Ni2P2As3F3 (Cm)

The starting structure is that of NiPS3 (C2/m), with S replaced by equal parts of As and F in one ordered arrangement.

How was it computed?
The geometry is from rev-vdW-DF2 (VASP, 520 eV cutoff) under symmetry constraints.

Computing times, on virtual CPUs of a shared server
Method | k-points | One run
rev-vdW-DF2 (VASP) | 7×7×5 | 2.5 min on 6 CPUs
One run is the wall time to compute the 10-atom cell from scratch, at fixed geometry with those k-points, plus any analysis of its bands, orbitals and charges, which differs between methods.

The density of states is a broadened average over interpolated bands, and can be 20% or more from the value at the Fermi level itself. The orbitals' densities at the program's own Fermi level add up to more than the rev-vdW-DF2 density of states. Two such values in three are over 10% too low, and some by half. The properties listed below are for a state with no moment on Ni. The formation energy's elemental references include orthorhombic P.

Where are the atoms?
data_Ni2P2As3F3
_symmetry_space_group_name_H-M 'Cm'
_symmetry_Int_Tables_number 8
_cell_length_a 6.2
_cell_length_b 9.575
_cell_length_c 6.572
_cell_angle_alpha 90
_cell_angle_beta 94.2
_cell_angle_gamma 90
loop_
_atom_site_label
_atom_site_fract_x
_atom_site_fract_y
_atom_site_fract_z
F1 0.2791 0.3706 0.7233
F2 0.3923 0 0.8654
P1 0.9502 0 0.7209
P2 0.0175 0 0.0731
Ni1 0.4957 0.1442 0.0647
As1 0.1864 0.1885 0.2502
As2 0.7175 0 0.2641

What does the calculation predict?
Property | rev-vdW-DF2
Formation energy (eV/atom) | −0.676
Volume per atom (Å³) | 19.45
Density of states at E_F (states/eV per atom) | 0.25

It has no band gap in rev-vdW-DF2, and the states at the Fermi level are mainly Ni d and As p.